Relaxed structures: MgZn3O4

The Mg and Zn atoms of MgZn3O4 were arranged in different patterns on the sites that they share. All patterns used one cell of 16 atoms with 8 of these sites, and the atoms and the lattice relaxed.

MgZn3O4 (Pm), Pm order with 38% unlike pairs, relaxed in LDA (VASP):
{"group": "Pm", "cell": {"a": 5.541, "b": 3.217, "c": 10.277, "beta": 90.14}, "sites": [["Mg", "1b", 0.1719, 0.5, 0.9986], ["Mg", "1b", 0.8306, 0.5, 0.249], ["O", "1a", 0.3318, 0, 0.4404], ["O", "1a", 0.3337, 0, 0.9401], ["O", "1a", 0.6663, 0, 0.1908], ["O", "1a", 0.6684, 0, 0.6904], ["O", "1b", 0.1644, 0.5, 0.1889], ["O", "1b", 0.1672, 0.5, 0.6912], ["O", "1b", 0.832, 0.5, 0.4394], ["O", "1b", 0.8355, 0.5, 0.9419], ["Zn", "1a", 0.3316, 0, 0.249], ["Zn", "1a", 0.3349, 0, 0.75], ["Zn", "1a", 0.6664, 0, 0.9999], ["Zn", "1a", 0.6673, 0, 0.5], ["Zn", "1b", 0.1655, 0.5, 0.5004], ["Zn", "1b", 0.8325, 0.5, 0.7512]]}

MgZn3O4 (Pm), Pm order with 42% unlike pairs, relaxed in LDA (VASP):
{"group": "Pm", "cell": {"a": 5.137, "b": 3.218, "c": 5.542, "beta": 90.0}, "sites": [["Mg", "1b", 0.4966, 0.5, 0.8301], ["O", "1a", 0.38, 0, 0.667], ["O", "1a", 0.8777, 0, 0.3314], ["O", "1b", 0.3793, 0.5, 0.1648], ["O", "1b", 0.8781, 0.5, 0.8313], ["Zn", "1a", 0.4949, 0, 0.333], ["Zn", "1a", 0.9997, 0, 0.6653], ["Zn", "1b", 0.9982, 0.5, 0.166]]}

MgZn3O4 (Cm), Cm order, relaxed in LDA (VASP):
{"group": "Cm", "cell": {"a": 11.672, "b": 3.217, "c": 5.542, "beta": 118.34}, "sites": [["Mg", "2a", 0.2472, 0.5, 0.4173], ["O", "2a", 0.1895, 0, 0.5232], ["O", "2a", 0.1902, 0.5, 0.0248], ["O", "2a", 0.4376, 0.5, 0.6067], ["O", "2a", 0.4403, 0, 0.1084], ["Zn", "2a", 0.2487, 0, 0.9154], ["Zn", "2a", 0.4992, 0.5, 0.3359], ["Zn", "2a", 0.4997, 0, 0.8317]]}

MgZn3O4 (Cm), P3m1 order, relaxed in LDA (VASP):
{"group": "Cm", "cell": {"a": 5.564, "b": 3.213, "c": 10.248, "beta": 90.0}, "sites": [["Mg", "2a", 0.3319, 0, 0.2463], ["O", "2a", 0.1653, 0.5, 0.1906], ["O", "2a", 0.1655, 0.5, 0.6898], ["O", "2a", 0.3318, 0, 0.9403], ["O", "2a", 0.3318, 0, 0.4379], ["Zn", "2a", 0.1651, 0.5, 0.9999], ["Zn", "2a", 0.1652, 0.5, 0.4985], ["Zn", "2a", 0.3322, 0, 0.7489]]}
